Relaxed structures: AgCuHgGeSe4

In AgCuHgGeSe4, one Hg atom in 4 was replaced by Ga, Cd or In. All runs used one cell of 32 atoms, in which the atoms and the lattice relaxed.

Ga substituting for Hg in AgCuHgGeSe4 (I-4), 1 in 4, relaxed in r2SCAN:
{"group": "I-4", "cell": {"a": 8.337, "c": 22.677}, "sites": [["Ag", "8g", 0.2446, 0.2529, 0.8748], ["Cu", "8g", 0.2431, 0.2558, 0.6262], ["Ga", "2d", 0, 0.5, 0.75], ["Ge", "4e", 0, 0, 0.252], ["Ge", "4f", 0, 0.5, 0.0035], ["Hg", "2a", 0, 0, 0], ["Hg", "2b", 0, 0, 0.5], ["Hg", "2c", 0, 0.5, 0.25], ["Se", "8g", 0.0154, 0.7513, 0.8095], ["Se", "8g", 0.0157, 0.2744, 0.5621], ["Se", "8g", 0.0157, 0.7709, 0.3161], ["Se", "8g", 0.0179, 0.2681, 0.067]]}

Ga substituting for Hg in AgCuHgGeSe4 (I-4), 1 in 4, relaxed in PBEsol:
{"group": "I-4", "cell": {"a": 8.289, "c": 22.411}, "sites": [["Ag", "8g", 0.2454, 0.2531, 0.8745], ["Cu", "8g", 0.2438, 0.2554, 0.626], ["Ga", "2d", 0, 0.5, 0.75], ["Ge", "4e", 0, 0, 0.252], ["Ge", "4f", 0, 0.5, 0.0034], ["Hg", "2a", 0, 0, 0], ["Hg", "2b", 0, 0, 0.5], ["Hg", "2c", 0, 0.5, 0.25], ["Se", "8g", 0.0144, 0.2719, 0.5633], ["Se", "8g", 0.0145, 0.7509, 0.8109], ["Se", "8g", 0.0151, 0.7683, 0.317], ["Se", "8g", 0.0164, 0.2654, 0.068]]}

Cd substituting for Hg in AgCuHgGeSe4 (I-4), 1 in 4, relaxed in r2SCAN:
{"group": "I-4", "cell": {"a": 8.369, "c": 22.662}, "sites": [["Ag", "8g", 0.249, 0.25, 0.8749], ["Cd", "2d", 0, 0.5, 0.75], ["Cu", "8g", 0.2494, 0.2499, 0.625], ["Ge", "4e", 0, 0, 0.2502], ["Ge", "4f", 0, 0.5, 0.0002], ["Hg", "2a", 0, 0, 0], ["Hg", "2b", 0, 0, 0.5], ["Hg", "2c", 0, 0.5, 0.25], ["Se", "8g", 0.016, 0.7723, 0.3145], ["Se", "8g", 0.0162, 0.2726, 0.5642], ["Se", "8g", 0.0165, 0.2723, 0.0645], ["Se", "8g", 0.0167, 0.7711, 0.8136]]}

Cd substituting for Hg in AgCuHgGeSe4 (I-4), 1 in 4, relaxed in PBEsol:
{"group": "I-4", "cell": {"a": 8.304, "c": 22.459}, "sites": [["Ag", "8g", 0.249, 0.2503, 0.8747], ["Cd", "2d", 0, 0.5, 0.75], ["Cu", "8g", 0.2497, 0.25, 0.6249], ["Ge", "4e", 0, 0, 0.2502], ["Ge", "4f", 0, 0.5, 0.0002], ["Hg", "2a", 0, 0, 0], ["Hg", "2b", 0, 0, 0.5], ["Hg", "2c", 0, 0.5, 0.25], ["Se", "8g", 0.0151, 0.2698, 0.0655], ["Se", "8g", 0.0151, 0.7698, 0.3155], ["Se", "8g", 0.0152, 0.2702, 0.5652], ["Se", "8g", 0.0158, 0.7689, 0.8147]]}

In substituting for Hg in AgCuHgGeSe4 (I-4), 1 in 4, relaxed in r2SCAN:
{"group": "I-4", "cell": {"a": 8.423, "c": 22.551}, "sites": [["Ag", "8g", 0.2487, 0.75, 0.6242], ["Cu", "8g", 0.247, 0.2507, 0.6245], ["Ge", "4e", 0, 0, 0.2517], ["Ge", "4f", 0, 0.5, 0.0014], ["Hg", "2a", 0, 0, 0], ["Hg", "2b", 0, 0, 0.5], ["Hg", "2c", 0, 0.5, 0.25], ["In", "2d", 0, 0.5, 0.75], ["Se", "8g", 0.0159, 0.2732, 0.5634], ["Se", "8g", 0.016, 0.7677, 0.8139], ["Se", "8g", 0.0165, 0.7713, 0.3154], ["Se", "8g", 0.0169, 0.2708, 0.0652]]}

In substituting for Hg in AgCuHgGeSe4 (I-4), 1 in 4, relaxed in PBEsol:
{"group": "I-4", "cell": {"a": 8.358, "c": 22.346}, "sites": [["Ag", "8g", 0.2483, 0.7499, 0.6246], ["Cu", "8g", 0.2475, 0.2505, 0.6244], ["Ge", "4e", 0, 0, 0.2518], ["Ge", "4f", 0, 0.5, 0.0013], ["Hg", "2a", 0, 0, 0], ["Hg", "2b", 0, 0, 0.5], ["Hg", "2c", 0, 0.5, 0.25], ["In", "2d", 0, 0.5, 0.75], ["Se", "8g", 0.0147, 0.2705, 0.5645], ["Se", "8g", 0.0152, 0.7662, 0.8153], ["Se", "8g", 0.0153, 0.268, 0.0662], ["Se", "8g", 0.0156, 0.7682, 0.3164]]}
